Relaxed structures: Y3PtPd2Sn3

Films of Y3PtPd2Sn3 with (10-10) faces were cut to different thicknesses. Each has the bulk's composition, and bare surfaces. Indices refer to the conventional cell of the ordered crystal (P-62m). The in-plane lattice was held at the bulk's, and all atoms relaxed.

Y3PtPd2Sn3 (P-62m), relaxed in PBEsol:
{"group": "P-62m", "cell": {"a": 7.438, "c": 3.971}, "sites": [["Pd", "2d", "1/3", "2/3", 0.5], ["Pt", "1a", 0, 0, 0], ["Sn", "3g", 0, 0.2598, 0.5], ["Y", "3f", 0, 0.5961, 0]]}

The (10-10) surface of Y3PtPd2Sn3 (P-62m), 6.4 Å film, relaxed in r2SCAN:
9
Lattice="4.0122 0 0 0 7.5004 0 0 0 18.204" pbc="T T F"
Y 0 5.267 6.635
Sn 2.006 2.78 7.207
Pd 2.006 7.483 7.169
Y 0 0.846 9.102
Pt 0 3.738 9.102
Sn 2.006 5.607 9.102
Sn 2.006 2.78 10.997
Pd 2.006 7.483 11.035
Y 0 5.267 11.569

The (10-10) surface of Y3PtPd2Sn3 (P-62m), 6.4 Å film, relaxed in PBEsol:
9
Lattice="3.9708 0 0 0 7.4381 0 0 0 18.204" pbc="T T F"
Y 0 5.252 6.643
Sn 1.985 2.753 7.193
Pd 1.985 7.423 7.172
Y 0 0.81 9.102
Pt 0 3.687 9.102
Sn 1.985 5.556 9.102
Sn 1.985 2.753 11.011
Pd 1.985 7.423 11.032
Y 0 5.252 11.561

The (10-10) surface of Y3PtPd2Sn3 (P-62m), 12.9 Å film, relaxed in r2SCAN:
18
Lattice="4.0122 0 0 0 7.5004 0 0 0 24.6455" pbc="T T F"
Y 0 5.282 6.652
Pd 2.006 7.47 7.117
Sn 2.006 2.787 7.21
Y 0 0.776 9.04
Pt 0 3.741 9.083
Sn 2.006 5.653 9.141
Sn 2.006 2.779 10.757
Pd 2.006 7.499 11.213
Y 0 5.264 11.722
Y 0 1.514 12.923
Pd 2.006 3.749 13.433
Sn 2.006 6.529 13.889
Sn 2.006 1.903 15.504
Y 0 4.527 15.605
Pt 0 7.491 15.562
Sn 2.006 6.538 17.435
Pd 2.006 3.72 17.529
Y 0 1.531 17.994

The (10-10) surface of Y3PtPd2Sn3 (P-62m), 12.9 Å film, relaxed in PBEsol:
18
Lattice="3.9708 0 0 0 7.4381 0 0 0 24.6455" pbc="T T F"
Y 0 5.266 6.684
Pd 1.985 7.416 7.148
Sn 1.985 2.766 7.238
Y 0 0.753 9.065
Pt 0 3.702 9.106
Sn 1.985 5.609 9.165
Sn 1.985 2.747 10.771
Pd 1.985 7.432 11.228
Y 0 5.219 11.731
Y 0 1.499 12.915
Pd 1.985 3.713 13.418
Sn 1.985 6.466 13.874
Sn 1.985 1.89 15.48
Pt 0 7.421 15.54
Y 0 4.472 15.581
Sn 1.985 6.485 17.407
Pd 1.985 3.697 17.497
Y 0 1.547 17.962

The (10-10) surface of Y3PtPd2Sn3 (P-62m), 19.3 Å film, relaxed in r2SCAN:
27
Lattice="4.0122 0 0 0 7.5004 0 0 0 31.0871" pbc="T T F"
Y 0 5.283 6.62
Pd 2.006 7.473 7.089
Sn 2.006 2.788 7.181
Y 0 0.776 9.014
Pt 0 3.742 9.054
Sn 2.006 5.652 9.115
Sn 2.006 2.773 10.729
Pd 2.006 -0.001 11.197
Y 0 5.252 11.688
Y 0 1.52 12.918
Pd 2.006 3.751 13.385
Sn 2.006 6.534 13.862
Pt 0 -0.001 15.544
Sn 2.006 1.944 15.544
Y 0 4.475 15.544
Sn 2.006 6.534 17.225
Pd 2.006 3.751 17.702
Y 0 1.52 18.169
Y 0 5.252 19.399
Pd 2.006 -0.001 19.89
Sn 2.006 2.773 20.358
Pt 0 3.742 22.033
Sn 2.006 5.652 21.972
Y 0 0.776 22.073
Sn 2.006 2.788 23.906
Pd 2.006 7.473 23.998
Y 0 5.283 24.467

The (10-10) surface of Y3PtPd2Sn3 (P-62m), 19.3 Å film, relaxed in PBEsol:
27
Lattice="3.9708 0 0 0 7.4381 0 0 0 31.0871" pbc="T T F"
Y 0 5.269 6.679
Pd 1.985 7.42 7.147
Sn 1.985 2.769 7.238
Y 0 0.755 9.065
Pt 0 3.705 9.105
Sn 1.985 5.61 9.166
Sn 1.985 2.743 10.77
Pd 1.985 7.434 11.239
Y 0 5.208 11.722
Y 0 1.508 12.932
Pd 1.985 3.716 13.402
Sn 1.985 6.472 13.871
Sn 1.985 1.93 15.544
Y 0 4.428 15.544
Pt 0 7.434 15.544
Sn 1.985 6.472 17.217
Pd 1.985 3.716 17.685
Y 0 1.508 18.155
Y 0 5.208 19.365
Pd 1.985 7.434 19.848
Sn 1.985 2.743 20.317
Sn 1.985 5.61 21.921
Y 0 0.755 22.023
Pt 0 3.705 21.982
Sn 1.985 2.769 23.849
Pd 1.985 7.42 23.94
Y 0 5.269 24.408
